Relaxed structures: Sc2AsSb

In Sc2AsSb, a fraction x of the As atoms was replaced by P. Every composition used one cell of 12 atoms with 3 of these sites, and the atoms and the lattice relaxed.

Sc2AsSb (C2/m), relaxed in r2SCAN (our DFT code):
{"group": "C2/m", "cell": {"a": 6.915, "b": 3.99, "c": 7.016, "beta": 109.16}, "sites": [["As", "2d", 0, 0.5, 0.5], ["Sb", "2a", 0, 0, 0], ["Sc", "4i", 0.2431, 0, 0.7294]]}

Sc2AsSb (C2/m), relaxed in PBEsol (our DFT code):
{"group": "C2/m", "cell": {"a": 6.817, "b": 3.934, "c": 6.946, "beta": 109.07}, "sites": [["As", "2d", 0, 0.5, 0.5], ["Sb", "2a", 0, 0, 0], ["Sc", "4i", 0.2427, 0, 0.7283]]}

Sc2AsSb (C2/m), relaxed in SOGGA11 (VASP):
{"group": "C2/m", "cell": {"a": 6.975, "b": 4.025, "c": 7.109, "beta": 109.07}, "sites": [["As", "2d", 0, 0.5, 0.5], ["Sb", "2a", 0, 0, 0], ["Sc", "4i", 0.2428, 0, 0.7284]]}

Sc2AsSb (C2/m), relaxed in r2SCAN+SOC (our DFT code):
{"group": "C2/m", "cell": {"a": 6.915, "b": 3.991, "c": 7.012, "beta": 109.18}, "sites": [["As", "2d", 0, 0.5, 0.5], ["Sb", "2a", 0, 0, 0], ["Sc", "4i", 0.2431, 0, 0.7294]]}

Sc2AsSb (C2/m), relaxed in HSE06 (our DFT code):
{"group": "C2/m", "cell": {"a": 6.903, "b": 3.983, "c": 7.001, "beta": 109.17}, "sites": [["As", "2d", 0, 0.5, 0.5], ["Sb", "2a", 0, 0, 0], ["Sc", "4i", 0.2433, 0, 0.7301]]}

Sc2AsSb (C2/m), relaxed in HSEsol+SOC (our DFT code):
{"group": "C2/m", "cell": {"a": 6.84, "b": 3.947, "c": 6.932, "beta": 109.18}, "sites": [["As", "2d", 0, 0.5, 0.5], ["Sb", "2a", 0, 0, 0], ["Sc", "4i", 0.2433, 0, 0.7299]]}

Sc2AsSb (C2/m), relaxed in rev-vdW-DF2 (CP2K):
{"group": "C2/m", "cell": {"a": 6.909, "b": 3.989, "c": 7.025, "beta": 109.13}, "sites": [["As", "2d", 0, 0.5, 0.5], ["Sb", "2a", 0, 0, 0], ["Sc", "4i", 0.2427, 0, 0.7284]]}

Sc6As2PSb3 (C2/m), relaxed in SOGGA11 (VASP):
{"group": "C2/m", "cell": {"a": 6.93, "b": 11.996, "c": 7.098, "beta": 108.97}, "sites": [["As", "4h", 0, 0.1663, 0.5], ["P", "2d", 0, 0.5, 0.5], ["Sb", "2a", 0, 0, 0], ["Sb", "4g", 0, 0.331, 0], ["Sc", "4i", 0.2475, 0, 0.7272], ["Sc", "8j", 0.239, 0.3359, 0.7247]]}

Sc6As2PSb3 (C2/m), relaxed in r2SCAN+SOC (our DFT code):
{"group": "C2/m", "cell": {"a": 6.873, "b": 11.896, "c": 6.995, "beta": 109.1}, "sites": [["As", "4h", 0, 0.1663, 0.5], ["P", "2d", 0, 0.5, 0.5], ["Sb", "2a", 0, 0, 0], ["Sb", "4g", 0, 0.3314, 0], ["Sc", "4i", 0.2479, 0, 0.728], ["Sc", "8j", 0.2393, 0.3359, 0.7258]]}

Sc6As2PSb3 (C2/m), relaxed in HSE06 (our DFT code):
{"group": "C2/m", "cell": {"a": 6.86, "b": 11.871, "c": 6.981, "beta": 109.1}, "sites": [["As", "4h", 0, 0.1663, 0.5], ["P", "2d", 0, 0.5, 0.5], ["Sb", "2a", 0, 0, 0], ["Sb", "4g", 0, 0.3312, 0], ["Sc", "4i", 0.2484, 0, 0.7288], ["Sc", "8j", 0.2394, 0.3361, 0.7264]]}

Sc6As2PSb3 (C2/m), relaxed in HSEsol+SOC (our DFT code):
{"group": "C2/m", "cell": {"a": 6.798, "b": 11.766, "c": 6.914, "beta": 109.11}, "sites": [["As", "4h", 0, 0.1663, 0.5], ["P", "2d", 0, 0.5, 0.5], ["Sb", "2a", 0, 0, 0], ["Sb", "4g", 0, 0.3312, 0], ["Sc", "4i", 0.2482, 0, 0.7287], ["Sc", "8j", 0.2393, 0.336, 0.7262]]}

Sc6As2PSb3 (C2/m), relaxed in rev-vdW-DF2 (CP2K):
{"group": "C2/m", "cell": {"a": 6.858, "b": 11.872, "c": 7.01, "beta": 109.02}, "sites": [["As", "4h", 0, 0.1662, 0.5], ["P", "2d", 0, 0.5, 0.5], ["Sb", "2a", 0, 0, 0], ["Sb", "4g", 0, 0.3309, 0], ["Sc", "4i", 0.2484, 0, 0.7267], ["Sc", "8j", 0.2381, 0.3363, 0.7238]]}

Sc6AsP2Sb3 (C2/m), relaxed in PBEsol (our DFT code):
{"group": "C2/m", "cell": {"a": 6.709, "b": 11.62, "c": 6.941, "beta": 108.8}, "sites": [["As", "2c", 0, 0, 0.5], ["P", "4h", 0, 0.3329, 0.5], ["Sb", "2b", 0, 0.5, 0], ["Sb", "4g", 0, 0.164, 0], ["Sc", "4i", 0.2341, 0.5, 0.7197], ["Sc", "8j", 0.2438, 0.1695, 0.7225]]}

Sc6AsP2Sb3 (C2/m), relaxed in r2SCAN+SOC (our DFT code):
{"group": "C2/m", "cell": {"a": 6.826, "b": 11.816, "c": 6.982, "beta": 109.0}, "sites": [["As", "2c", 0, 0, 0.5], ["P", "4h", 0, 0.333, 0.5], ["Sb", "2b", 0, 0.5, 0], ["Sb", "4g", 0, 0.1646, 0], ["Sc", "4i", 0.2355, 0.5, 0.7223], ["Sc", "8j", 0.244, 0.1693, 0.7243]]}

Sc6AsP2Sb3 (C2/m), relaxed in HSEsol+SOC (our DFT code):
{"group": "C2/m", "cell": {"a": 6.753, "b": 11.688, "c": 6.9, "beta": 109.01}, "sites": [["As", "2c", 0, 0, 0.5], ["P", "4h", 0, 0.333, 0.5], ["Sb", "2b", 0, 0.5, 0], ["Sb", "4g", 0, 0.1644, 0], ["Sc", "4i", 0.2355, 0.5, 0.7226], ["Sc", "8j", 0.2443, 0.1693, 0.725]]}

Sc6AsP2Sb3 (C2/m), relaxed in rev-vdW-DF2 (CP2K):
{"group": "C2/m", "cell": {"a": 6.8, "b": 11.775, "c": 7.002, "beta": 108.88}, "sites": [["As", "2c", 0, 0, 0.5], ["P", "4h", 0, 0.333, 0.5], ["Sb", "2b", 0, 0.5, 0], ["Sb", "4g", 0, 0.1643, 0], ["Sc", "4i", 0.2337, 0.5, 0.7196], ["Sc", "8j", 0.2437, 0.1696, 0.7221]]}

Sc2PSb (C2/m), relaxed in r2SCAN (our DFT code):
{"group": "C2/m", "cell": {"a": 6.776, "b": 3.911, "c": 6.976, "beta": 108.87}, "sites": [["P", "2d", 0, 0.5, 0.5], ["Sb", "2a", 0, 0, 0], ["Sc", "4i", 0.2402, 0, 0.7207]]}

Sc2PSb (C2/m), relaxed in PBEsol (our DFT code):
{"group": "C2/m", "cell": {"a": 6.649, "b": 3.841, "c": 6.946, "beta": 108.64}, "sites": [["P", "2d", 0, 0.5, 0.5], ["Sb", "2a", 0, 0, 0], ["Sc", "4i", 0.2395, 0, 0.718]]}

Sc2PSb (started in C2/m), relaxed in SOGGA11 (VASP):
{"group": "R-3m", "cell": {"a": 3.942, "c": 20.137}, "sites": [["P", "3b", 0, 0, 0.5], ["Sb", "3a", 0, 0, 0], ["Sc", "6c", 0, 0, 0.2399]]}

Sc2PSb (C2/m), relaxed in r2SCAN+SOC (our DFT code):
{"group": "C2/m", "cell": {"a": 6.777, "b": 3.911, "c": 6.972, "beta": 108.88}, "sites": [["P", "2d", 0, 0.5, 0.5], ["Sb", "2a", 0, 0, 0], ["Sc", "4i", 0.2402, 0, 0.7207]]}

Sc2PSb (C2/m), relaxed in HSEsol+SOC (our DFT code):
{"group": "C2/m", "cell": {"a": 6.704, "b": 3.869, "c": 6.89, "beta": 108.9}, "sites": [["P", "2d", 0, 0.5, 0.5], ["Sb", "2a", 0, 0, 0], ["Sc", "4i", 0.2404, 0, 0.7213]]}

Sc2PSb (C2/m), relaxed in rev-vdW-DF2 (CP2K):
{"group": "C2/m", "cell": {"a": 6.738, "b": 3.891, "c": 7.0, "beta": 108.73}, "sites": [["P", "2d", 0, 0.5, 0.5], ["Sb", "2a", 0, 0, 0], ["Sc", "4i", 0.2395, 0, 0.7179]]}
